Relaxed structures: Au4Cu

In Au4Cu, one Au atom in 28 (next to 12 Au) was replaced by Ag or Pt. All runs used one cell of 35 atoms, in which the atoms and the lattice relaxed.

Au4Cu (R-3m), relaxed in PBE:
{"group": "R-3m", "cell": {"a": 2.902, "c": 34.851}, "sites": [["Au", "6c", 0, 0, 0.202], ["Au", "6c", 0, 0, 0.3937], ["Cu", "3a", 0, 0, 0]]}

Ag substituting for Au (next to 12 Au) in Au4Cu (R-3m), 1 in 28, relaxed in PBE:
{"group": "R3", "cell": {"a": 7.683, "c": 34.794}, "sites": [["Ag", "3a", 0, 0, 0.6552], ["Au", "3a", 0, 0, 0.0591], ["Au", "3a", 0, 0, 0.2508], ["Au", "3a", 0, 0, 0.4633], ["Au", "9b", 0.0468, 0.8089, 0.9176], ["Au", "9b", 0.0473, 0.8084, 0.3218], ["Au", "9b", 0.0476, 0.8096, 0.7256], ["Au", "9b", 0.0485, 0.8101, 0.1302], ["Au", "9b", 0.1418, 0.4278, 0.6552], ["Au", "9b", 0.1423, 0.4287, 0.0589], ["Au", "9b", 0.1428, 0.4286, 0.251], ["Au", "9b", 0.143, 0.4288, 0.4635], ["Cu", "3a", 0, 0, 0.8572], ["Cu", "9b", 0.0476, 0.8101, 0.5238], ["Cu", "9b", 0.1439, 0.4281, 0.8572]]}

Pt substituting for Au (next to 12 Au) in Au4Cu (R-3m), 1 in 28, relaxed in PBE:
{"group": "R3", "cell": {"a": 7.676, "c": 34.687}, "sites": [["Au", "3a", 0, 0, 0.1079], ["Au", "3a", 0, 0, 0.3205], ["Au", "3a", 0, 0, 0.9162], ["Au", "9b", 0.0455, 0.808, 0.9872], ["Au", "9b", 0.0475, 0.8108, 0.5821], ["Au", "9b", 0.0492, 0.8107, 0.7744], ["Au", "9b", 0.0502, 0.8109, 0.179], ["Au", "9b", 0.143, 0.4281, 0.3204], ["Au", "9b", 0.1442, 0.4301, 0.1091], ["Au", "9b", 0.1443, 0.4273, 0.5122], ["Au", "9b", 0.1443, 0.4281, 0.9163], ["Cu", "3a", 0, 0, 0.714], ["Cu", "9b", 0.0474, 0.8114, 0.3812], ["Cu", "9b", 0.1386, 0.4287, 0.7144], ["Pt", "3a", 0, 0, 0.5127]]}
